Tetragonal SrSc2InGe from first principles

This crystal was modelled from SrMg2InGe (I4mm) by replacing Mg by Sc.

How was it computed?
The geometry is from r2SCAN (VASP, 520 eV cutoff) under symmetry constraints. Values from PBEsol (GPAW), the machine-learned potential PET-OMAD-S and BEEF-vdW (VASP) follow a separate relaxation.

Computing times, on virtual CPUs of a shared Intel Xeon server
Method | k-points | One run
r2SCAN (VASP) | 8×8×8 | not given
PBEsol (GPAW) | 8×8×8 | 11 min on 2 CPUs
BEEF-vdW (VASP) | 8×8×8 | not given
r2SCAN+rVV10 (VASP) | 8×8×8 | not given
PET-OMAD-S | n/a | under 1 s on 1 CPU
One run is the wall time to compute the 5-atom cell from scratch, at fixed geometry with those k-points, plus any analysis of its bands, orbitals and charges, which differs between methods.

BEEF-vdW is a GGA with nonlocal correlation for dispersion forces, fitted with surface chemistry in mind. The density of states is a broadened average over interpolated bands, and can be 20% or more from the value at the Fermi level itself.

Where are the atoms?
Tetragonal, I4mm (No. 107), with a = 4.572 Å, c = 12.832 Å
Sc 4b (0, 1/2, 0.2657)
Ge 2a (0, 0, 0.3909)
Sr 2a (0, 0, 0.9993)
In 2a (0, 0, 0.6100)

What does the calculation predict?
Property | r2SCAN | PBEsol | PET-OMAD-S | BEEF-vdW
Formation energy (eV/atom) | −0.526 | −0.458 | −0.462 | −0.400
Volume per atom (Å³) | 26.83 | 25.75 | 25.84 | 27.24
Bulk modulus (GPa) | n/a | n/a | 48 | n/a
Density of states at E_F (states/eV per atom) | 0.99 | 1.12 | n/a | 1.14

It has no band gap in r2SCAN, and the states at the Fermi level are mainly Sc d.

What is known of its stability?
At 0 K, PET-OMAD-S finds no imaginary vibration in a supercell of 40 atoms.